Relaxed structures: Hf2AsP

One point defect at a time was put into Hf2AsP: As-on-P antisite; As vacancy. The perfect cell has 32 atoms. Its lattice was held, and the atoms relaxed.

Hf2AsP (P63/mmc), relaxed in r2SCAN (our DFT code):
{"group": "P6_3/mmc", "cell": {"a": 3.716, "c": 12.521}, "sites": [["As", "2d", "1/3", "2/3", 0.75], ["Hf", "4f", "1/3", "2/3", 0.1118], ["P", "2a", 0, 0, 0]]}

Hf2AsP (P63/mmc), relaxed in SOGGA11 (VASP):
{"group": "P6_3/mmc", "cell": {"a": 3.756, "c": 12.721}, "sites": [["As", "2c", "1/3", "2/3", 0.25], ["Hf", "4f", "1/3", "2/3", 0.6126], ["P", "2a", 0, 0, 0]]}

A neutral As-on-P antisite in Hf2AsP (P63/mmc), 32-atom cell, relaxed in r2SCAN (our DFT code):
{"group": "P-3m1", "cell": {"a": 7.432, "c": 12.521}, "sites": [["As", "1a", 0, 0, 0], ["As", "2d", "1/3", "2/3", 0.7468], ["As", "6i", 0.1667, 0.3334, 0.2501], ["Hf", "2d", "1/3", "2/3", 0.1122], ["Hf", "2d", "1/3", "2/3", 0.3882], ["Hf", "6i", 0.1657, 0.3314, 0.6112], ["Hf", "6i", 0.1719, 0.3437, 0.8859], ["P", "1b", 0, 0, 0.5], ["P", "3e", 0, 0.5, 0], ["P", "3f", 0, 0.5, 0.5]]}

A neutral As-on-P antisite in Hf2AsP (P63/mmc), 32-atom cell, relaxed in PBEsol (our DFT code):
{"group": "P-3m1", "cell": {"a": 7.354, "c": 12.478}, "sites": [["As", "1a", 0, 0, 0], ["As", "2d", "1/3", "2/3", 0.7467], ["As", "6i", 0.1666, 0.3333, 0.2501], ["Hf", "2d", "1/3", "2/3", 0.112], ["Hf", "2d", "1/3", "2/3", 0.3885], ["Hf", "6i", 0.1658, 0.3317, 0.611], ["Hf", "6i", 0.1717, 0.3433, 0.8861], ["P", "1b", 0, 0, 0.5], ["P", "3e", 0, 0.5, 0], ["P", "3f", 0, 0.5, 0.5]]}

A neutral As-on-P antisite in Hf2AsP (P63/mmc), 32-atom cell, relaxed in SOGGA11 (VASP):
{"group": "P-3m1", "cell": {"a": 7.511, "c": 12.721}, "sites": [["As", "1a", 0, 0, 0], ["As", "2d", "1/3", "2/3", 0.7473], ["As", "6i", 0.1667, 0.3335, 0.2502], ["Hf", "2d", "1/3", "2/3", 0.113], ["Hf", "2d", "1/3", "2/3", 0.3875], ["Hf", "6i", 0.1659, 0.3319, 0.612], ["Hf", "6i", 0.1711, 0.3421, 0.8852], ["P", "1b", 0, 0, 0.5], ["P", "3e", 0, 0.5, 0], ["P", "3f", 0, 0.5, 0.5]]}

A neutral As vacancy in Hf2AsP (P63/mmc), 32-atom cell, relaxed in r2SCAN (our DFT code):
{"group": "P-6m2", "cell": {"a": 7.432, "c": 12.521}, "sites": [["As", "1f", "2/3", "1/3", 0.5], ["As", "3j", 0.0003, 0.5001, 0], ["As", "3k", 0.1658, 0.3316, 0.5], ["Hf", "2g", 0, 0, 0.3602], ["Hf", "2i", "2/3", "1/3", 0.1377], ["Hf", "6n", 0.1715, 0.343, 0.1389], ["Hf", "6n", 0.5001, 0.0001, 0.3624], ["P", "2h", "1/3", "2/3", 0.2508], ["P", "6n", 0.3323, 0.1661, 0.2479]]}

A neutral As vacancy in Hf2AsP (P63/mmc), 32-atom cell, relaxed in PBEsol (our DFT code):
{"group": "P-6m2", "cell": {"a": 7.354, "c": 12.478}, "sites": [["As", "1d", "1/3", "2/3", 0.5], ["As", "3j", 0.1665, 0.3329, 0], ["As", "3k", 0.3348, 0.1674, 0.5], ["Hf", "2h", "1/3", "2/3", 0.1379], ["Hf", "2i", "2/3", "1/3", 0.3603], ["Hf", "6n", 0.1668, 0.3335, 0.3622], ["Hf", "6n", 0.3257, 0.1629, 0.1386], ["P", "2g", 0, 0, 0.2502], ["P", "6n", 0.5005, 0.001, 0.2482]]}

A neutral As vacancy in Hf2AsP (P63/mmc), 32-atom cell, relaxed in SOGGA11 (VASP):
{"group": "P-6m2", "cell": {"a": 7.511, "c": 12.721}, "sites": [["As", "1f", "2/3", "1/3", 0.5], ["As", "3j", 0.0004, 0.5002, 0], ["As", "3k", 0.1658, 0.3317, 0.5], ["Hf", "2g", 0, 0, 0.3613], ["Hf", "2i", "2/3", "1/3", 0.1368], ["Hf", "6n", 0.1714, 0.3428, 0.1383], ["Hf", "6n", 0.5001, 0.0002, 0.3632], ["P", "2h", "1/3", "2/3", 0.2505], ["P", "6n", 0.3322, 0.1661, 0.2481]]}
